Relaxed structures: U2W

Films of U2W with (100) faces were cut to different thicknesses. Each has the bulk's composition, and bare surfaces. The in-plane lattice was held at the bulk's, and all atoms relaxed.

U2W (I4/mmm), relaxed in PBEsol+D3(BJ):
{"group": "I4/mmm", "cell": {"a": 3.35, "c": 9.497}, "sites": [["U", "4e", 0, 0, 0.3193], ["W", "2a", 0, 0, 0]]}

The (100) surface of U2W (I4/mmm), 5.1 Å film, relaxed in r2SCAN:
9
Lattice="9.6666 0 0 0 3.4232 0 0 0 16.3953" pbc="T T F"
U 1.757 1.712 6.617
U 7.91 1.712 6.617
W 4.833 1.712 6.831
W 0 0 8.198
U 3.083 0 8.198
U 6.583 0 8.198
W 4.833 1.712 9.564
U 1.757 1.712 9.778
U 7.91 1.712 9.778

The (100) surface of U2W (I4/mmm), 5.1 Å film, relaxed in PBEsol:
9
Lattice="9.6081 0 0 0 3.3945 0 0 0 16.3953" pbc="T T F"
U 1.738 1.697 6.621
U 7.87 1.697 6.621
W 4.804 1.697 6.829
W 0 0 8.198
U 3.062 0 8.198
U 6.546 0 8.198
W 4.804 1.697 9.567
U 1.738 1.697 9.775
U 7.87 1.697 9.775

The (100) surface of U2W (I4/mmm), 5.1 Å film, relaxed in PBEsol+D3(BJ):
9
Lattice="9.4965 0 0 0 3.3496 0 0 0 16.3953" pbc="T T F"
U 1.701 1.675 6.592
U 7.795 1.675 6.592
W 4.748 1.675 6.819
W 0 0 8.198
U 3.015 0 8.198
U 6.482 0 8.198
W 4.748 1.675 9.576
U 1.701 1.675 9.803
U 7.795 1.675 9.803

The (100) surface of U2W (I4/mmm), 6.8 Å film, relaxed in r2SCAN:
12
Lattice="9.6666 0 0 0 3.4232 0 0 0 18.0929" pbc="T T F"
U 1.487 1.712 6.679
U 8.179 1.712 6.679
W 4.833 1.712 6.757
U 2.976 0 7.889
U 6.691 0 7.889
W 0 0 8.534
W 4.833 1.712 9.559
U 1.857 1.712 10.203
U 7.809 1.712 10.203
W 0 0 11.336
U 3.346 0 11.414
U 6.321 0 11.414

The (100) surface of U2W (I4/mmm), 6.8 Å film, relaxed in PBEsol:
12
Lattice="9.6081 0 0 0 3.3945 0 0 0 18.0929" pbc="T T F"
U 1.458 1.697 6.687
U 8.15 1.697 6.687
W 4.804 1.697 6.771
U 2.958 0 7.914
U 6.65 0 7.914
W 0 0 8.542
W 4.804 1.697 9.551
U 1.846 1.697 10.179
U 7.762 1.697 10.179
W 0 0 11.322
U 3.346 0 11.405
U 6.262 0 11.405

The (100) surface of U2W (I4/mmm), 6.8 Å film, relaxed in PBEsol+D3(BJ):
12
Lattice="9.4965 0 0 0 3.3496 0 0 0 18.0929" pbc="T T F"
U 1.403 1.675 6.662
W 4.748 1.675 6.741
U 8.093 1.675 6.662
U 2.92 0 7.916
U 6.577 0 7.916
W 0 0 8.567
W 4.748 1.675 9.526
U 1.828 1.675 10.177
U 7.668 1.675 10.177
W 0 0 11.352
U 3.345 0 11.431
U 6.151 0 11.431

The (100) surface of U2W (I4/mmm), 8.5 Å film, relaxed in r2SCAN:
15
Lattice="9.6666 0 0 0 3.4232 0 0 0 19.7905" pbc="T T F"
U 1.74 1.712 6.62
U 7.927 1.712 6.62
W 4.833 1.712 6.95
U 3.039 0 8.099
U 6.628 0 8.099
W 0 0 8.232
U 1.722 1.712 9.895
W 4.833 1.712 9.895
U 7.945 1.712 9.895
W 0 0 11.559
U 3.039 0 11.692
U 6.628 0 11.692
W 4.833 1.712 12.84
U 1.74 1.712 13.17
U 7.927 1.712 13.17

The (100) surface of U2W (I4/mmm), 8.5 Å film, relaxed in PBEsol:
15
Lattice="9.6081 0 0 0 3.3945 0 0 0 19.7905" pbc="T T F"
U 1.711 1.697 6.633
U 7.897 1.697 6.633
W 4.804 1.697 6.962
U 3.021 0 8.119
U 6.588 0 8.119
W 0 0 8.254
U 1.712 1.697 9.895
W 4.804 1.697 9.895
U 7.896 1.697 9.895
W 0 0 11.536
U 3.021 0 11.672
U 6.588 0 11.672
W 4.804 1.697 12.828
U 1.711 1.697 13.157
U 7.897 1.697 13.157

The (100) surface of U2W (I4/mmm), 8.5 Å film, relaxed in PBEsol+D3(BJ):
15
Lattice="9.4965 0 0 0 3.3496 0 0 0 19.7905" pbc="T T F"
U 1.665 1.675 6.622
U 7.832 1.675 6.622
W 4.748 1.675 6.946
U 2.984 0 8.129
U 6.512 0 8.129
W 0 0 8.277
U 1.698 1.675 9.895
W 4.748 1.675 9.895
U 7.799 1.675 9.895
W 0 0 11.513
U 2.984 0 11.662
U 6.512 0 11.662
W 4.748 1.675 12.845
U 1.665 1.675 13.169
U 7.832 1.675 13.169
